Relaxed structures: PdSn6Bi2

In PdSn6Bi2, one Bi atom in 6 was replaced by Cd or Pb. All runs used one cell of 27 atoms, in which the atoms and the lattice relaxed.

Cd substituting for Bi in PdSn6Bi2 (P31m), 1 in 6, relaxed in PBEsol:
{"group": "R3", "cell": {"a": 14.036, "c": 12.448}, "sites": [["Bi", "3a", 0, 0, 0.1728], ["Bi", "3a", 0, 0, 0.5025], ["Bi", "9b", 0.0013, 0.3363, 0.1696], ["Cd", "3a", 0, 0, 0.8298], ["Pd", "9b", 0.0012, 0.6649, 0.3318], ["Sn", "9b", 0.092, 0.2097, 0.6685], ["Sn", "9b", 0.092, 0.2076, 0.9976], ["Sn", "9b", 0.0965, 0.2171, 0.3337], ["Sn", "9b", 0.1537, 0.7439, 0.1634], ["Sn", "9b", 0.1566, 0.7469, 0.8336], ["Sn", "9b", 0.1625, 0.7408, 0.5002]]}

Cd substituting for Bi in PdSn6Bi2 (P31m), 1 in 6, relaxed in r2SCAN:
{"group": "R3", "cell": {"a": 14.147, "c": 12.702}, "sites": [["Bi", "3a", 0, 0, 0.1732], ["Bi", "3a", 0, 0, 0.5065], ["Bi", "9b", 0.0059, 0.3345, 0.5059], ["Cd", "3a", 0, 0, 0.8284], ["Pd", "9b", 0.0012, 0.6696, 0.6641], ["Sn", "9b", 0.0956, 0.2124, 0.6672], ["Sn", "9b", 0.0972, 0.2109, 0.9982], ["Sn", "9b", 0.0994, 0.2188, 0.3334], ["Sn", "9b", 0.1526, 0.7447, 0.1625], ["Sn", "9b", 0.1554, 0.7462, 0.8332], ["Sn", "9b", 0.16, 0.7375, 0.4994]]}

Pb substituting for Bi in PdSn6Bi2 (P31m), 1 in 6, relaxed in PBEsol:
{"group": "R3", "cell": {"a": 14.135, "c": 12.459}, "sites": [["Bi", "3a", 0, 0, 0.4948], ["Bi", "3a", 0, 0, 0.8387], ["Bi", "9b", 0.0001, 0.3334, 0.1655], ["Pb", "3a", 0, 0, 0.1646], ["Pd", "9b", 0.0023, 0.6667, 0.334], ["Sn", "9b", 0.0936, 0.2122, 0.6673], ["Sn", "9b", 0.0958, 0.2159, 0.3322], ["Sn", "9b", 0.097, 0.2176, 0.9996], ["Sn", "9b", 0.1556, 0.7433, 0.8342], ["Sn", "9b", 0.1564, 0.7456, 0.5013], ["Sn", "9b", 0.1566, 0.7437, 0.1665]]}

Pb substituting for Bi in PdSn6Bi2 (P31m), 1 in 6, relaxed in r2SCAN:
{"group": "R3", "cell": {"a": 14.241, "c": 12.718}, "sites": [["Bi", "3a", 0, 0, 0.1613], ["Bi", "3a", 0, 0, 0.5059], ["Bi", "9b", 0.0004, 0.3346, 0.4986], ["Pb", "3a", 0, 0, 0.8308], ["Pd", "9b", 0, 0.6698, 0.3343], ["Sn", "9b", 0.0964, 0.2142, 0.3341], ["Sn", "9b", 0.0991, 0.2186, 0.9992], ["Sn", "9b", 0.1009, 0.2205, 0.6655], ["Sn", "9b", 0.1534, 0.7417, 0.5011], ["Sn", "9b", 0.1549, 0.7422, 0.8331], ["Sn", "9b", 0.1551, 0.7452, 0.168]]}
